Relaxed structures: PdNiGe2

Films of PdNiGe2 with (100) faces were cut to different thicknesses. Each has the bulk's composition, and bare surfaces. Indices refer to the conventional cell of the ordered crystal (Pmn21). The in-plane lattice was held at the bulk's, and all atoms relaxed.

The (100) surface of PdNiGe2 (Pmn21), 5.4 Å film, relaxed in PBE:
12
Lattice="5.6184 0 0 0 6.0851 0 0 0 16.5671" pbc="T T F"
Pd 1.518 4.923 6.483
Ge 5.198 0.294 6.612
Ge 2.47 2.613 6.603
Ni 4.235 4.239 6.932
Ni 1.329 1.23 8.284
Pd 4.225 1.897 8.284
Ge 0.441 3.549 8.284
Ge 3.022 5.695 8.284
Ni 4.235 4.239 9.636
Ge 5.198 0.294 9.955
Ge 2.47 2.613 9.964
Pd 1.518 4.923 10.084
